Relaxed structures: Li2IrGa

In Li2IrGa, one Ga atom in 8 was replaced by Si, Zn or Hg. All runs used one cell of 32 atoms, in which the atoms and the lattice relaxed.

Li2IrGa (F-43m), relaxed in r2SCAN (VASP):
{"group": "F-43m", "cell": {"a": 5.934}, "sites": [["Ga", "4c", 0.25, 0.25, 0.25], ["Ir", "4a", 0, 0, 0], ["Li", "4b", 0, 0, 0.5], ["Li", "4d", 0.25, 0.25, 0.75]]}

Si substituting for Ga in Li2IrGa (F-43m), 1 in 8, relaxed in r2SCAN (VASP):
{"group": "F-43m", "cell": {"a": 11.844}, "sites": [["Ga", "4b", 0, 0, 0.5], ["Ga", "24g", 0.0001, 0.25, 0.25], ["Ir", "16e", 0.1199, 0.1199, 0.1199], ["Ir", "16e", 0.1249, 0.1249, 0.6249], ["Li", "4c", 0.25, 0.25, 0.25], ["Li", "4d", 0.25, 0.25, 0.75], ["Li", "16e", 0.1239, 0.1239, 0.8761], ["Li", "16e", 0.1247, 0.1247, 0.3753], ["Li", "24f", 0, 0, 0.2517], ["Si", "4a", 0, 0, 0]]}

Si substituting for Ga in Li2IrGa (F-43m), 1 in 8, relaxed in PBEsol (VASP):
{"group": "F-43m", "cell": {"a": 11.802}, "sites": [["Ga", "4b", 0, 0, 0.5], ["Ga", "24g", 0.0004, 0.25, 0.25], ["Ir", "16e", 0.12, 0.12, 0.12], ["Ir", "16e", 0.125, 0.125, 0.625], ["Li", "4c", 0.25, 0.25, 0.25], ["Li", "4d", 0.25, 0.25, 0.75], ["Li", "16e", 0.1248, 0.1248, 0.8752], ["Li", "16e", 0.1249, 0.1249, 0.3751], ["Li", "24f", 0, 0, 0.2518], ["Si", "4a", 0, 0, 0]]}

Zn substituting for Ga in Li2IrGa (F-43m), 1 in 8, relaxed in r2SCAN (VASP):
{"group": "F-43m", "cell": {"a": 11.876}, "sites": [["Ga", "4b", 0, 0, 0.5], ["Ga", "24g", 0.0003, 0.25, 0.75], ["Ir", "16e", 0.1251, 0.1251, 0.6251], ["Ir", "16e", 0.1267, 0.1267, 0.1267], ["Li", "4c", 0.25, 0.25, 0.25], ["Li", "4d", 0.25, 0.25, 0.75], ["Li", "16e", 0.1235, 0.1235, 0.8765], ["Li", "16e", 0.1256, 0.1256, 0.3744], ["Li", "24f", 0, 0, 0.2492], ["Zn", "4a", 0, 0, 0]]}

Zn substituting for Ga in Li2IrGa (F-43m), 1 in 8, relaxed in PBEsol (VASP):
{"group": "F-43m", "cell": {"a": 11.838}, "sites": [["Ga", "4b", 0, 0, 0.5], ["Ga", "24g", 0.0002, 0.25, 0.75], ["Ir", "16e", 0.1251, 0.1251, 0.6251], ["Ir", "16e", 0.1266, 0.1266, 0.1266], ["Li", "4c", 0.25, 0.25, 0.25], ["Li", "4d", 0.25, 0.25, 0.75], ["Li", "16e", 0.1237, 0.1237, 0.8763], ["Li", "16e", 0.1252, 0.1252, 0.3748], ["Li", "24f", 0, 0, 0.2491], ["Zn", "4a", 0, 0, 0]]}

Hg substituting for Ga in Li2IrGa (F-43m), 1 in 8, relaxed in r2SCAN (VASP):
{"group": "F-43m", "cell": {"a": 11.961}, "sites": [["Ga", "4b", 0, 0, 0.5], ["Ga", "24g", 0.0008, 0.25, 0.75], ["Hg", "4a", 0, 0, 0], ["Ir", "16e", 0.125, 0.125, 0.625], ["Ir", "16e", 0.1323, 0.1323, 0.1323], ["Li", "4c", 0.25, 0.25, 0.25], ["Li", "4d", 0.25, 0.25, 0.75], ["Li", "16e", 0.126, 0.126, 0.374], ["Li", "16e", 0.1266, 0.1266, 0.8734], ["Li", "24f", 0, 0, 0.248]]}

Hg substituting for Ga in Li2IrGa (F-43m), 1 in 8, relaxed in PBEsol (VASP):
{"group": "F-43m", "cell": {"a": 11.92}, "sites": [["Ga", "4b", 0, 0, 0.5], ["Ga", "24g", 0.0008, 0.25, 0.75], ["Hg", "4a", 0, 0, 0], ["Ir", "16e", 0.1249, 0.1249, 0.6249], ["Ir", "16e", 0.1321, 0.1321, 0.1321], ["Li", "4c", 0.25, 0.25, 0.25], ["Li", "4d", 0.25, 0.25, 0.75], ["Li", "16e", 0.1251, 0.1251, 0.3749], ["Li", "16e", 0.1265, 0.1265, 0.8735], ["Li", "24f", 0, 0, 0.247]]}
